Relaxed structures: RbFeSe2

In RbFeSe2, one Se atom in 16 was replaced by P, Cl or As. All runs used one cell of 32 atoms, in which the atoms and the lattice relaxed.

RbFeSe2 (C2/c), spin-polarized, relaxed in HSE06:
{"group": "C2/c", "cell": {"a": 7.644, "b": 12.324, "c": 5.827, "beta": 112.61}, "sites": [["Fe", "4e", 0, 0.4971, 0.25], ["Rb", "4e", 0, 0.1408, 0.75], ["Se", "8f", 0.1908, 0.3928, 0.6012]]}

P substituting for Se in RbFeSe2 (C2/c), 1 in 16, spin-polarized, relaxed in HSE06:
32
Lattice="-7.6303 -0.0221 0.0723 -3.3179 0.0463 -10.6735 -0.0364 -12.3802 0.0668" pbc="T T T"
Se -5.9 -11.062 -10.016
Se -9.731 -4.841 -10.01
Rb -3.869 -1.692 -9.374
Rb -7.697 -7.942 -9.253
Fe -3.884 -6.168 -9.266
Fe -7.663 -0.014 -9.25
Se -9.525 -10.97 -8.502
Se -5.66 -4.807 -8.441
P -7.086 -1.241 -7.499
Se -3.169 -7.455 -7.398
Fe -8.875 -12.263 -6.634
Rb -4.895 -10.52 -6.601
Fe -4.961 -6.114 -6.581
Rb -8.796 -4.483 -6.521
Se -2.918 -1.294 -5.937
Se -6.733 -7.497 -5.783
Se -8.042 -11.105 -4.732
Se -4.253 -4.854 -4.692
Rb -6.008 -1.767 -3.986
Fe -2.17 -0.049 -4.035
Rb -2.197 -7.939 -3.927
Fe -6.033 -6.229 -3.893
Se -3.974 -11.065 -3.117
Se -7.816 -4.881 -3.071
Se -1.483 -1.343 -2.166
Se -5.339 -7.539 -2.033
Fe -3.291 -12.363 -1.238
Rb -7.109 -10.678 -1.224
Fe -7.114 -6.18 -1.207
Rb -3.298 -4.457 -1.243
Se -1.261 -7.517 -0.459
Se -5.001 -1.369 -0.461

P substituting for Se in RbFeSe2 (C2/c), 1 in 16, spin-polarized, relaxed in PBEsol:
32
Lattice="-7.3478 -0.0116 -0.0182 -3.3164 0.0185 -10.0963 -0.0188 -11.8266 0.028" pbc="T T T"
Se -9.45 -4.588 -9.609
Se -5.762 -10.521 -9.546
Fe -7.529 -11.786 -8.809
Rb -7.505 -7.569 -8.837
Fe -3.837 -5.897 -8.823
Rb -3.849 -1.633 -8.802
Se -9.259 -10.482 -8.068
Se -5.566 -4.57 -8.041
P -6.925 -1.129 -7.199
Se -3.106 -7.223 -7.079
Fe -8.523 -11.81 -6.329
Rb -4.832 -10.156 -6.269
Fe -4.838 -5.905 -6.301
Rb -8.504 -4.25 -6.314
Se -6.575 -7.227 -5.541
Se -2.848 -1.334 -5.544
Se -7.753 -10.563 -4.551
Se -4.1 -4.609 -4.543
Rb -2.161 -7.588 -3.778
Fe -5.842 -5.926 -3.781
Rb -5.83 -1.656 -3.84
Fe -2.135 -0.022 -3.783
Se -3.885 -10.534 -2.975
Se -7.572 -4.599 -3.013
Se -5.125 -7.25 -2.034
Se -1.421 -1.334 -2.02
Rb -6.865 -10.194 -1.26
Fe -6.856 -5.923 -1.265
Rb -3.18 -4.267 -1.251
Fe -3.155 -0.018 -1.238
Se -1.248 -7.23 -0.48
Se -4.892 -1.319 -0.46

P substituting for Se in RbFeSe2 (C2/c), 1 in 16, spin-polarized, relaxed in r2SCAN:
32
Lattice="-7.5007 -0.0072 0.058 -3.28 0.0573 -10.4813 -0.0118 -12.2428 0.0715" pbc="T T T"
Se -5.806 -10.904 -9.832
Se -9.55 -4.744 -9.846
Rb -3.83 -1.663 -9.195
Rb -7.567 -7.824 -9.087
Fe -3.819 -6.081 -9.101
Fe -7.55 0.003 -9.074
Se -9.369 -10.814 -8.339
Se -5.578 -4.719 -8.288
P -6.972 -1.201 -7.387
Se -3.099 -7.384 -7.273
Fe -8.692 -12.13 -6.519
Rb -4.82 -10.415 -6.477
Fe -4.869 -6.043 -6.466
Rb -8.629 -4.388 -6.428
Se -2.887 -1.295 -5.826
Se -6.63 -7.415 -5.683
Se -7.879 -10.946 -4.65
Se -4.15 -4.772 -4.613
Fe -2.146 -0.034 -3.965
Rb -2.151 -7.846 -3.868
Rb -5.911 -1.732 -3.923
Fe -5.918 -6.137 -3.832
Se -3.918 -10.917 -3.062
Se -7.684 -4.789 -3.024
Se -1.456 -1.341 -2.127
Se -5.219 -7.461 -2.01
Fe -3.224 -12.223 -1.221
Rb -6.973 -10.542 -1.207
Fe -6.979 -6.106 -1.198
Rb -3.224 -4.408 -1.22
Se -1.242 -7.455 -0.452
Se -4.936 -1.357 -0.435

Cl substituting for Se in RbFeSe2 (C2/c), 1 in 16, spin-polarized, relaxed in HSE06:
32
Lattice="-7.657 -0.0244 0.105 -3.2846 0.0045 -10.7316 -0.0382 -12.3207 0.0167" pbc="T T T"
Se -5.819 -11.049 -10.146
Se -9.715 -4.863 -10.079
Rb -3.793 -1.713 -9.452
Fe -3.858 -6.167 -9.359
Fe -7.655 -0.026 -9.434
Rb -7.669 -7.958 -9.333
Se -5.63 -4.795 -8.526
Se -9.506 -10.997 -8.433
Se -3.167 -7.451 -7.475
Cl -7.046 -1.284 -7.356
Rb -4.929 -10.523 -6.678
Fe -4.952 -6.103 -6.651
Fe -8.867 -12.247 -6.586
Rb -8.788 -4.489 -6.593
Se -2.9 -1.319 -5.922
Se -6.736 -7.474 -5.845
Se -4.257 -4.846 -4.752
Se -8.09 -11.039 -4.712
Rb -2.207 -7.909 -3.977
Fe -2.177 -0.069 -4.007
Fe -6.043 -6.213 -3.942
Rb -6 -1.755 -3.925
Se -3.978 -11.024 -3.175
Se -7.825 -4.86 -3.119
Se -1.484 -1.379 -2.167
Se -5.367 -7.514 -2.067
Rb -3.317 -4.434 -1.283
Fe -3.255 -0.014 -1.304
Rb -7.141 -10.631 -1.19
Fe -7.135 -6.144 -1.233
Se -1.266 -7.46 -0.506
Se -5.069 -1.381 -0.549

Cl substituting for Se in RbFeSe2 (C2/c), 1 in 16, spin-polarized, relaxed in PBEsol (doubtful):
32
Lattice="-7.3675 -0.0049 -0.0178 -3.3246 -0.0624 -10.1207 -0.0076 -11.8852 -0.0705" pbc="T T T"
Se -5.79 -10.646 -9.685
Se -9.473 -4.668 -9.702
Fe -7.546 -11.937 -8.951
Rb -7.511 -7.644 -8.914
Fe -3.828 -6 -8.907
Rb -3.882 -1.729 -8.841
Se -9.261 -10.619 -8.18
Se -5.574 -4.68 -8.151
Se -3.095 -7.295 -7.137
Cl -6.816 -1.318 -7.068
Fe -8.582 -11.882 -6.396
Rb -4.839 -10.218 -6.375
Fe -4.837 -5.969 -6.378
Rb -8.511 -4.337 -6.4
Se -6.567 -7.298 -5.604
Se -2.891 -1.366 -5.549
Se -7.819 -10.59 -4.656
Se -4.119 -4.639 -4.632
Fe -5.848 -5.972 -3.855
Rb -2.165 -7.615 -3.832
Rb -5.851 -1.696 -3.798
Fe -2.162 -0.053 -3.776
Se -3.898 -10.614 -3.073
Se -7.587 -4.645 -3.097
Se -5.124 -7.277 -2.092
Se -1.429 -1.362 -2.023
Rb -6.881 -10.237 -1.368
Fe -6.857 -5.943 -1.33
Rb -3.172 -4.319 -1.33
Fe -3.162 -0.039 -1.25
Se -1.21 -7.274 -0.531
Se -4.907 -1.36 -0.463

Cl substituting for Se in RbFeSe2 (C2/c), 1 in 16, spin-polarized, relaxed in r2SCAN:
32
Lattice="-7.5064 -0.0121 0.0888 -3.24 -0.0116 -10.5339 -0.0181 -12.2153 -0.0081" pbc="T T T"
Se -5.733 -10.922 -9.985
Se -9.527 -4.797 -9.934
Fe -7.517 -0.026 -9.268
Rb -7.54 -7.877 -9.176
Fe -3.79 -6.128 -9.21
Rb -3.798 -1.714 -9.221
Se -5.555 -4.767 -8.395
Se -9.317 -10.908 -8.342
Se -3.086 -7.42 -7.361
Cl -6.856 -1.277 -7.243
Rb -4.843 -10.465 -6.571
Fe -4.853 -6.074 -6.554
Fe -8.674 -12.149 -6.495
Rb -8.594 -4.413 -6.517
Se -6.616 -7.436 -5.751
Se -2.856 -1.339 -5.798
Se -7.912 -10.909 -4.658
Se -4.15 -4.787 -4.704
Rb -2.162 -7.848 -3.93
Fe -5.917 -6.146 -3.899
Rb -5.9 -1.738 -3.89
Fe -2.139 -0.068 -3.921
Se -3.921 -10.932 -3.135
Se -7.684 -4.795 -3.094
Se -5.225 -7.451 -2.058
Se -1.434 -1.374 -2.099
Rb -3.231 -4.402 -1.288
Fe -3.199 -0.022 -1.275
Rb -6.974 -10.524 -1.215
Fe -6.985 -6.09 -1.243
Se -1.242 -7.427 -0.515
Se -4.985 -1.384 -0.496

As substituting for Se in RbFeSe2 (C2/c), 1 in 16, spin-polarized, relaxed in HSE06:
32
Lattice="-7.6343 -0.0284 0.0799 -3.3094 0.0831 -10.6895 -0.0471 -12.3929 0.1143" pbc="T T T"
Se -5.888 -11.038 -9.998
Se -9.718 -4.829 -9.972
Rb -3.81 -1.66 -9.434
Fe -7.654 0.033 -9.298
Rb -7.69 -7.917 -9.235
Fe -3.88 -6.144 -9.243
Se -9.519 -10.951 -8.473
Se -5.653 -4.783 -8.409
As -7.037 -1.315 -7.498
Se -3.181 -7.446 -7.377
Fe -8.913 -12.244 -6.591
Rb -4.913 -10.499 -6.564
Fe -4.967 -6.102 -6.554
Rb -8.835 -4.487 -6.462
Se -2.953 -1.252 -5.965
Se -6.747 -7.478 -5.758
Se -8.049 -11.12 -4.687
Se -4.257 -4.855 -4.654
Fe -2.18 -0.03 -4.055
Rb -2.194 -7.939 -3.9
Fe -6.04 -6.227 -3.859
Rb -5.994 -1.763 -3.946
Se -3.979 -11.046 -3.076
Se -7.816 -4.876 -3.025
Se -1.497 -1.344 -2.195
Se -5.35 -7.547 -2.005
Fe -3.298 -12.362 -1.21
Rb -7.131 -10.679 -1.185
Fe -7.119 -6.187 -1.166
Rb -3.31 -4.457 -1.204
Se -5.012 -1.352 -0.493
Se -1.27 -7.513 -0.431

As substituting for Se in RbFeSe2 (C2/c), 1 in 16, spin-polarized, relaxed in PBEsol:
32
Lattice="-7.3532 -0.0221 -0.0117 -3.3101 0.0545 -10.1132 -0.0357 -11.8469 0.0758" pbc="T T T"
Se -9.449 -4.582 -9.578
Se -5.768 -10.516 -9.524
Rb -3.789 -1.604 -8.859
Fe -7.54 -11.78 -8.794
Rb -7.514 -7.563 -8.82
Fe -3.844 -5.868 -8.8
Se -9.271 -10.479 -8.031
Se -5.567 -4.534 -8.01
As -6.842 -1.23 -7.194
Se -3.125 -7.207 -7.062
Fe -8.563 -11.817 -6.29
Fe -4.854 -5.887 -6.277
Rb -8.542 -4.274 -6.266
Rb -4.843 -10.137 -6.239
Se -2.877 -1.296 -5.571
Se -6.592 -7.213 -5.521
Se -7.77 -10.588 -4.51
Se -4.114 -4.607 -4.506
Rb -2.166 -7.585 -3.754
Rb -5.822 -1.657 -3.811
Fe -2.141 -0.004 -3.804
Fe -5.858 -5.927 -3.749
Se -7.583 -4.602 -2.968
Se -3.898 -10.527 -2.941
Se -1.437 -1.329 -2.05
Se -5.144 -7.263 -2.008
Fe -3.157 -0.004 -1.263
Rb -6.887 -10.205 -1.211
Fe -6.872 -5.938 -1.226
Rb -3.195 -4.272 -1.21
Se -4.896 -1.308 -0.491
Se -1.265 -7.228 -0.448

As substituting for Se in RbFeSe2 (C2/c), 1 in 16, spin-polarized, relaxed in r2SCAN:
32
Lattice="-7.5062 -0.0102 0.0649 -3.2732 0.0972 -10.499 -0.017 -12.2665 0.1204" pbc="T T T"
Se -5.787 -10.882 -9.812
Se -9.541 -4.73 -9.815
Rb -3.776 -1.632 -9.251
Rb -7.563 -7.805 -9.077
Fe -3.815 -6.058 -9.084
Fe -7.542 0.056 -9.118
Se -9.359 -10.799 -8.299
Se -5.571 -4.698 -8.264
As -6.915 -1.273 -7.379
Se -3.109 -7.374 -7.259
Fe -8.726 -12.121 -6.471
Rb -4.828 -10.397 -6.439
Fe -4.876 -6.032 -6.446
Rb -8.661 -4.396 -6.379
Se -2.922 -1.253 -5.851
Se -6.643 -7.4 -5.665
Se -7.887 -10.964 -4.603
Se -4.156 -4.773 -4.584
Fe -2.157 -0.015 -3.979
Rb -5.899 -1.73 -3.88
Rb -2.151 -7.847 -3.843
Fe -5.926 -6.136 -3.804
Se -3.919 -10.912 -3.015
Se -7.687 -4.788 -2.983
Se -1.47 -1.338 -2.152
Se -5.23 -7.47 -1.987
Fe -3.227 -12.232 -1.184
Rb -6.989 -10.55 -1.16
Fe -6.985 -6.115 -1.162
Rb -3.233 -4.408 -1.187
Se -4.942 -1.346 -0.461
Se -1.248 -7.456 -0.427
